Relaxed structures: PI3

One point defect at a time was put into PI3: I vacancy; F interstitial. The perfect cell has 32 atoms. Its lattice was held, and the atoms relaxed.

A neutral I vacancy in PI3 (R-3), 32-atom cell, spin-polarized, relaxed in PBE+D3(BJ) (VASP):
31
Lattice="6.9999 4.0414 -6.8113 6.9999 -4.0414 6.8113 0 -8.0828 -6.8113" pbc="T T T"
P 6.989 -4.027 -9.655
I 8.095 -5.975 -8.472
I 4.736 -4.025 -8.5
I 8.103 -2.084 -8.468
I 9.363 -7.996 -5.152
I 2.383 -4.097 -5.181
I 2.379 -7.978 -5.076
I 12.739 -6.085 -5.13
I 5.745 -6.018 -5.123
I 9.391 -4.114 -5.133
I 5.869 -1.921 -5.119
I 9.27 0.005 -5.115
I 5.897 1.961 -5.121
P 10.492 -6.07 -3.952
P 3.488 -6.011 -3.996
P 7.011 -0.004 -3.964
P 6.983 -8.087 -2.89
P 10.505 -2.023 -2.881
P 3.572 -2.113 -2.477
I 8.108 -10.042 -1.739
I 4.758 -8.081 -1.697
I 8.108 -6.148 -1.719
I 11.608 -3.975 -1.697
I 8.261 -1.989 -1.69
I 11.647 -0.097 -1.704
I 1.274 -1.953 -1.615
I 4.64 -0.073 -1.608
I 9.233 -4.114 1.592
I 5.876 -2.141 1.569
I 5.85 -6.009 1.652
P 7.02 -4.067 2.768

A neutral F interstitial in PI3 (R-3), 32-atom cell, spin-polarized, relaxed in PBE+D3(BJ) (VASP):
{"group": "R3", "cell": {"a": 14.0, "c": 20.434}, "sites": [["F", "3a", 0, 0, 0.8187], ["I", "9b", 0.0035, 0.3421, 0.7472], ["I", "9b", 0.0053, 0.834, 0.0785], ["I", "9b", 0.0111, 0.6685, 0.5756], ["I", "9b", 0.0114, 0.1688, 0.5747], ["I", "9b", 0.1555, 0.4872, 0.5789], ["I", "9b", 0.1601, 0.0002, 0.2464], ["I", "9b", 0.1627, 0.6876, 0.4037], ["I", "9b", 0.1668, 0.6743, 0.0807], ["P", "3a", 0, 0, 0.3045], ["P", "3a", 0, 0, 0.7397], ["P", "9b", 0.0021, 0.5004, 0.688], ["P", "9b", 0.0035, 0.5012, 0.2996]]}
